Relaxed structures: SnGe4Si

In SnGe4Si, every Sn atom was replaced by C or Pb. Each began in the structure of SnGe4Si, and the atoms and the lattice relaxed within its symmetry.

SnGe4Si (P3m1), relaxed in MS2 (VASP):
{"group": "P3m1", "cell": {"a": 4.085, "c": 10.063}, "sites": [["Ge", "1a", 0, 0, 0.101], ["Ge", "1b", "1/3", "2/3", 0.7382], ["Ge", "1c", "2/3", "1/3", 0.4127], ["Ge", "1c", "2/3", "1/3", 0.6586], ["Si", "1a", 0, 0, 0.3389], ["Sn", "1b", "1/3", "2/3", 0.0006]]}

CGe4Si (P3m1), relaxed in PBEsol (Quantum ESPRESSO):
{"group": "P3m1", "cell": {"a": 3.736, "c": 9.244}, "sites": [["C", "1b", "1/3", "2/3", 0.9975], ["Ge", "1a", 0, 0, 0.0589], ["Ge", "1b", "1/3", "2/3", 0.7829], ["Ge", "1c", "2/3", "1/3", 0.4143], ["Ge", "1c", "2/3", "1/3", 0.677], ["Si", "1a", 0, 0, 0.3194]]}

CGe4Si (P3m1), relaxed in MS2 (VASP):
{"group": "P3m1", "cell": {"a": 3.757, "c": 9.256}, "sites": [["C", "1b", "1/3", "2/3", 0.998], ["Ge", "1a", 0, 0, 0.0592], ["Ge", "1b", "1/3", "2/3", 0.7822], ["Ge", "1c", "2/3", "1/3", 0.4136], ["Ge", "1c", "2/3", "1/3", 0.6772], ["Si", "1a", 0, 0, 0.3198]]}

PbGe4Si (P3m1), relaxed in PBEsol (Quantum ESPRESSO):
{"group": "P3m1", "cell": {"a": 4.104, "c": 10.267}, "sites": [["Ge", "1a", 0, 0, 0.1101], ["Ge", "1b", "1/3", "2/3", 0.7318], ["Ge", "1c", "2/3", "1/3", 0.4137], ["Ge", "1c", "2/3", "1/3", 0.6551], ["Pb", "1b", "1/3", "2/3", 0.997], ["Si", "1a", 0, 0, 0.3423]]}

PbGe4Si (P3m1), relaxed in MS2 (VASP):
{"group": "P3m1", "cell": {"a": 4.111, "c": 10.26}, "sites": [["Ge", "1a", 0, 0, 0.1088], ["Ge", "1b", "1/3", "2/3", 0.7325], ["Ge", "1c", "2/3", "1/3", 0.4136], ["Ge", "1c", "2/3", "1/3", 0.6557], ["Pb", "1b", "1/3", "2/3", 0.9974], ["Si", "1a", 0, 0, 0.342]]}
